Crystal record: CoNi2RhAl4 (Fmm2)

CoNi2RhAl4 was modelled from CoNi2CuAl4 (Pmmm; itself made from NiAl by substitution) by replacing Cu by Rh, then rearranging the Ni and Rh atoms into a pattern of space group Fmm2.

We optimised the atoms and lattice with plane-wave PBEsol in VASP, keeping the symmetry. For comparison we relaxed it with the machine-learned potential PET-OMat-S.

Computing times, on virtual CPUs of a shared server
Method | k-points | One run
PBEsol (VASP) | 7×7×7 | 3.3 min on 16 CPUs
PET-OMat-S | n/a | under 1 s on 1 CPU
One run is the wall time to compute the 16-atom cell from scratch, at fixed geometry with those k-points, plus any analysis of its bands, orbitals and charges, which differs between methods.

Bulk CoNi2RhAl4 (Fmm2 order) was computed with parallel spins. At its relaxed geometry under PBEsol, one antiparallel start ends within 15 meV per magnetic atom, so the true order is left open.

The crystal is orthorhombic (Fmm2). Its primitive cell in extended XYZ format, in Å:
16
Lattice="0 0 -5.7151 0 -5.7749 -2.8576 -5.8369 0 2.8576" pbc="T T T"
Al -4.458 -4.357 -1.389
Al -4.458 -4.357 -4.326
Al -1.452 -4.357 -7.104
Al -1.452 -4.357 -4.326
Al -4.471 -1.489 -1.429
Al -4.471 -1.489 1.429
Al -1.438 -1.489 -1.429
Al -1.438 -1.489 -4.286
Co -0.054 -2.93 -2.858
Co -0.019 -2.93 -5.715
Ni -0.069 -0.028 0
Ni -0.003 -0.028 -2.858
Ni -2.955 -0.056 -2.858
Ni -2.955 -2.907 0
Rh -2.955 -0.039 0
Rh -2.955 -2.918 -2.858

Method | Formation energy (eV/atom) | Spin moment per atom (μB) | Volume per atom (Å³) | Bulk modulus (GPa)
PBEsol | −0.741 | 0.06 | 12.04 | n/a
PET-OMat-S | −0.721 | n/a | 12.37 | 166

It has no band gap in PBEsol, and the states at the Fermi level are mainly Ni d and Co d.

At 0 K, PET-OMat-S finds no imaginary vibration at the zone centre. In PBEsol another ordering, of space group Pmmm, lies 6 meV/atom lower.